Crystal record: Ba2AsTaO6 (Fm-3m)

This crystal was derived from Pb2BiTaO6 (Fm-3m; itself made from Ba2BiTaO6 by substitution) by replacing Pb by Ba, then replacing Bi by As.

LDA: plane-wave DFT (GPAW), gave the structure
HSEsol: hybrid DFT (VASP), at the LDA geometry
MACE-MPA-0: machine-learned potential, relaxed for itself

Computing times, on virtual CPUs of a shared server
Method | k-points | One run
LDA (GPAW) | 5×5×5 | 2 min on 2 CPUs
TPSS (VASP) | 5×5×5 | not given
HSEsol (VASP) | 3×3×3 | not given
MACE-MPA-0 | n/a | under 1 s on 1 CPU
One run is the wall time to compute the 10-atom cell from scratch, at fixed geometry with those k-points, plus any analysis of its bands, orbitals and charges, which differs between methods.

A machine-learned potential finds that this structure, once disturbed, distorts and gains at least 60 meV per atom. The HSEsol k-mesh misses a band edge, which was reached by a step of 0.48 eV along the LDA bands.

data_Ba2AsTaO6
_symmetry_space_group_name_H-M 'Fm-3m'
_symmetry_Int_Tables_number 225
_cell_length_a 8.191
_cell_length_b 8.191
_cell_length_c 8.191
_cell_angle_alpha 90
_cell_angle_beta 90
_cell_angle_gamma 90
loop_
_atom_site_label
_atom_site_fract_x
_atom_site_fract_y
_atom_site_fract_z
O1 0 0 0.2594
Ta1 0 0 0.5
Ba1 0.25 0.25 0.25
As1 0 0 0

Ta has 6 O at 1.97 Å; As has 6 O at 2.13 Å.

Band gap (eV): LDA gives 2.23, HSEsol gives 3.24
Formation energy (eV/atom): LDA gives −2.825, MACE-MPA-0 gives −2.615
Volume per atom (Å³): LDA gives 13.74, MACE-MPA-0 gives 14.70
Bulk modulus (GPa): LDA gives 165, MACE-MPA-0 gives 140
Shear modulus (GPa): LDA gives 82, MACE-MPA-0 gives 61
Debye temperature from elasticity (K): LDA gives 457, MACE-MPA-0 gives 398

In LDA the gap is direct; the valence edge is mainly O p and As s.

At 0 K, LDA finds it unstable, with imaginary vibration at the zone centre (down to 125i cm⁻¹).